Orthorhombic TiNiSi2 from first principles

This crystal was derived from ZrNiSi2 (Cmcm) by replacing Zr by Ti.

Method
The geometry is from r2SCAN (our DFT code, 500 eV cutoff) under symmetry constraints. Values from the hybrid HSE06 (our DFT code) and PBEsol (our DFT code) follow a separate relaxation.

Computing times, on virtual CPUs of a shared AMD EPYC server
Method | k-points | One run
r2SCAN (our DFT code) | 10×10×10 | 2.1 min on 1 CPU
PBEsol (our DFT code) | 10×10×10 | 78 s on 1 CPU
r2SCAN+rVV10 (our DFT code) | 10×10×10 | 56 s on 1 CPU
HSE06 (our DFT code) | 8×8×8 | 42 s on 8 CPUs
RPA@r2SCAN (VASP) | n/a | not given
One run is the wall time to compute the 8-atom cell from scratch, at fixed geometry with those k-points, plus any analysis of its bands, orbitals and charges, which differs between methods. The RPA's time for a cell covers about twenty starts of its program, on the primitive cell and several k-meshes, which count as one run.

The properties listed below are for a state with no moment on Ni. HSE06 tends to make a metal's bands too wide and its moments too large, so a GGA is often nearer to measurement. The density of states is a broadened average over interpolated bands, and can be 20% or more from the value at the Fermi level itself.

Properties
Formation energy (eV/atom): r2SCAN gives −0.566, HSE06 gives −0.588, PBEsol gives −0.630
Volume per atom (Å³): r2SCAN gives 13.54, HSE06 gives 13.39, PBEsol gives 13.38
Bulk modulus (GPa): r2SCAN gives 159, PBEsol gives 159
Density of states at E_F (states/eV per atom): r2SCAN gives 0.26, HSE06 gives 0.18, PBEsol gives 0.30
Shear modulus (GPa): r2SCAN gives 81, PBEsol gives 77
Debye temperature from elasticity (K): r2SCAN gives 560, PBEsol gives 545

It has no band gap in r2SCAN, and the states at the Fermi level are mainly Ti d. It has none in HSE06 either. The machine-learned potential MACE-MPA-0 has no result, as it relaxes the crystal to another structure.

Stability
At 0 K, PBEsol finds no imaginary vibration at the zone centre. The RPA's numerical error is about 5 meV per atom in a crystal with a clear gap and 15 in one without, or at times three times that, so it doesn't resolve smaller differences. Its formation energies count from magnetic elements whose own energies can be 0.1 to 0.2 eV per atom off. In RPA@r2SCAN (VASP), at the r2SCAN geometry, this crystal's formation energy from the elements is −0.449 eV/atom.

Structure
The crystal is orthorhombic (Cmcm). Its primitive cell in POSCAR format:
TiNiSi2
1.0
3.4768 0 0
0 0 3.6914
1.7384 -8.438 0
Si Ni Ti
4 2 2
Direct
0.4601 0.75 0.0798
0.5399 0.25 0.9202
0.746 0.75 0.5081
0.254 0.25 0.4919
0.3321 0.75 0.3359
0.6679 0.25 0.6641
0.0847 0.75 0.8305
0.9153 0.25 0.1695